Computed properties of Na2InAlSe4 (I-4)

This crystal was built from Ag2InAlSe4 (I-4) by replacing Ag by Na.

Structure relaxed by HSE06 in our DFT code. Also run on that structure: rSCAN (VASP) and TASK (GPAW). Relaxed separately: r2SCAN (our DFT code).

Computing times, on virtual CPUs of a shared AMD EPYC server
Method | k-points | One run
HSE06 (our DFT code) | 6×6×6 | 77 s on 6 CPUs
r2SCAN (our DFT code) | 6×6×6 | 80 s on 1 CPU
rSCAN (VASP) | 6×6×6 | not given
TASK (GPAW) | 6×6×6 | not given
DD-RSH-CAM (VASP) | 3×3×3 | not given
One run is the wall time to compute the 8-atom cell from scratch, at fixed geometry with those k-points, plus any analysis of its bands, orbitals and charges, which differs between methods. One run of DD-RSH-CAM (VASP) leaves out the run for its permittivity.

The cell's proportions changed by 30% as it relaxed. TASK is a meta-GGA for band gaps, whose exchange depends strongly on the kinetic energy density, with LDA correlation.

Tetragonal, I-4 (No. 82), with a = 6.635 Å, c = 10.378 Å
Al 2c (0, 1/2, 1/4)
Se 8g (0.201, 0.264, 0.3678)
Na 2a (0, 0, 0), 2d (1/2, 0, 1/4)
In 2b (0, 0, 1/2)

Na has 4 Se at 2.88 to 2.92 Å; Al has 4 Se at 2.39 Å; In has 4 Se at 2.59 Å.

Property | HSE06 | r2SCAN | rSCAN | TASK
Band gap (eV) | 2.98 | 2.54 | 2.52 | 3.75
Formation energy (eV/atom) | −1.070 | −1.116 | n/a | n/a
Volume per atom (Å³) | 28.56 | 28.21 | n/a | n/a
Harmonic-mean electron mass (m_e) | n/a | 0.265 | 0.261 | 0.505
Harmonic-mean hole mass (m_e) | n/a | 0.64 | 0.64 | 0.85
Highest TO phonon at Γ (cm⁻¹) | 364 | 364 | n/a | n/a

In HSE06 the gap is direct. The machine-learned potential PET-OMAD-S+D3(BJ) has no result, as it relaxes the crystal to another structure.

At 0 K, HSE06 finds no imaginary vibration at the zone centre.